Tetragonal In2BAl2P5 from first principles

This crystal was modelled from In2GaAl2P5 (I-4m2; itself made from InP by substitution) by replacing Ga by B.

We optimised the atoms and lattice with plane-wave r2SCAN in our DFT code, keeping the symmetry. We then ran G0W0@r2SCAN (VASP) on the result. For comparison we relaxed it with PBEsol (our DFT code).

Computing times, on virtual CPUs of a shared AMD EPYC server
Method | k-points | One run
r2SCAN (our DFT code) | 7×7×7 | 65 s on 1 CPU
r2SCAN (VASP) | 7×7×7 | not given
PBEsol (our DFT code) | 7×7×7 | 39 s on 1 CPU
r2SCAN+SOC (our DFT code) | 7×7×7 | 89 s on 2 CPUs
rMGGAC (VASP) | 7×7×7 | not given
HSE06 (our DFT code) | 7×7×7 | 45 s on 8 CPUs
G0W0@r2SCAN (VASP) | 4×4×4 | not given
evGW@r2SCAN (VASP) | 3×3×3 | not given
One run is the wall time to compute the 10-atom cell from scratch, at fixed geometry with those k-points, plus any analysis of its bands, orbitals and charges, which differs between methods.

The G0W0@r2SCAN gap is rough, as its basis and k-mesh aren't fully converged. The formation energy's elemental references include orthorhombic P.

The crystal is tetragonal (I-4m2). Its primitive cell in extended XYZ format, in Å:
10
Lattice="0 -3.8154 0 -3.8154 0 0 1.9077 -1.9077 -14.0828" pbc="T T T"
Al 0 -3.815 -5.65
Al -1.908 -1.908 -8.433
P 0 -1.908 -9.798
P -1.908 -3.815 -13.052
P -1.908 -3.815 -1.031
P 0 -1.908 -4.284
P -1.908 -3.815 -7.041
B 0 0 0
In 0 -3.815 -11.419
In -1.908 -1.908 -2.664

At 0 K, PBEsol finds no imaginary vibration at the zone centre.

Property | r2SCAN | G0W0@r2SCAN | PBEsol
Band gap (eV) | 0.93 | 1.51 | 0.57
Formation energy (eV/atom) | −0.329 | n/a | −0.200
Volume per atom (Å³) | 20.50 | n/a | 20.23
Bulk modulus (GPa) | n/a | n/a | 86

In r2SCAN the gap is nearly direct; the valence edge is mainly P p; the conduction edge is mainly B p. evGW@r2SCAN tends to overestimate gaps. The self-consistent evGW@r2SCAN in the program VASP gives a band gap of 1.62 eV.